Relaxed structures: PbS

The crystal structure of PbS was changed from rocksalt to NiAs type or R3m. The composition was held, and the atoms and the lattice relaxed within each structure's symmetry.

PbS (Fm-3m), started as rocksalt, relaxed in PBE (VASP):
{"group": "Fm-3m", "cell": {"a": 5.993}, "sites": [["Pb", "4a", 0, 0, 0], ["S", "4b", 0, 0, 0.5]]}

PbS (P63/mmc), relaxed in PBE (VASP):
{"group": "P6_3/mmc", "cell": {"a": 4.144, "c": 7.333}, "sites": [["Pb", "2a", 0, 0, 0], ["S", "2c", "1/3", "2/3", 0.25]]}

PbS (P63/mmc), relaxed in r2SCAN (VASP):
{"group": "P6_3/mmc", "cell": {"a": 4.112, "c": 7.307}, "sites": [["Pb", "2a", 0, 0, 0], ["S", "2c", "1/3", "2/3", 0.25]]}
